LaRuIn5 (P4/mmm)

The starting structure is a calculated one from the Open Quantum Materials Database.

Our DFT code relaxed the cell in r2SCAN, with our DFT code's soft PAW datasets, plane waves to 500 eV, Gaussian smearing of 0.1 eV. A copy was also relaxed with the hybrid HSE06 (our DFT code) and PBEsol (our DFT code).

Computing times, on virtual CPUs of a shared AMD EPYC server
Method | k-points | One run
r2SCAN (our DFT code) | 9×9×5 | 44 s on 1 CPU
PBEsol (our DFT code) | 9×9×5 | 29 s on 1 CPU
MS1 (VASP) | 9×9×5 | not given
SCAN (VASP) | 9×9×5 | not given
HSE06 (our DFT code) | 7×7×4 | 40 s on 4 CPUs
HISS+SOC (our DFT code) | 7×7×4 | 1.7 min on 16 CPUs
PBEsol+DMFT (w2dynamics) | 8×8×4 | not given
One run is the wall time to compute the 7-atom cell from scratch, at fixed geometry with those k-points, plus any analysis of its bands, orbitals and charges, which differs between methods. DMFT's k-points and times are for primitive cells, which can have fewer atoms, and one run covers its bands and all the iterations of its loop.

The resistivity is only the part that phonons cause in a perfect, ordered crystal, by the Boltzmann equation with harmonic phonons and no thermal expansion. In tests, half of 74 compounds measured 1.1 to 2 times r2SCAN's value, or 1.2 to 2.1 times PBEsol's, in part from their defects. A quarter measured more, carbides often several times as much, and a few about a third less than was computed. The mean over directions is the inverse of the mean conductivity, and is near a polycrystal's value. HSE06 tends to make a metal's bands too wide and its moments too large, so a GGA is often nearer to measurement. The density of states is a broadened average over interpolated bands, and can be 20% or more from the value at the Fermi level itself.

The crystal is tetragonal, P4/mmm (No. 123), with a = 4.700 Å, c = 7.679 Å. Its sites are Ru 1b (0, 0, 1/2); In 1c (1/2, 1/2, 0), 4i (0, 1/2, 0.310); La 1a (0, 0, 0).

Property | r2SCAN | HSE06 | PBEsol
Formation energy (eV/atom) | −0.434 | −0.441 | −0.351
Volume per atom (Å³) | 24.23 | 24.08 | 23.53
Resistivity from phonons at 300 K (mean over directions), in μΩ cm | 19.5 | n/a | 16.9
Bulk modulus (GPa) | n/a | 75 | 78
Density of states at E_F (states/eV per atom) | 0.40 | 0.30 | 0.42
Shear modulus (GPa) | n/a | 46 | 45

It has no band gap in r2SCAN, and the states at the Fermi level are mainly In p and Ru d. It has none in HSE06 or HISS+SOC either. Dynamical mean-field theory (PBEsol+DMFT in w2dynamics; U = 4.7 eV and J = 0.62 eV on Ru d; no 4f states) describes the paramagnet at 600 K. Such results depend on U and J. The paramagnet is a Fermi liquid. It has a mass enhancement of 1.1 and no large unscreened d moment.

At 0 K, r2SCAN finds no imaginary vibration in a supercell of 126 atoms, though the machine-learned potential PET-MAD-S 1.6 finds a vibration that is very soft or unstable.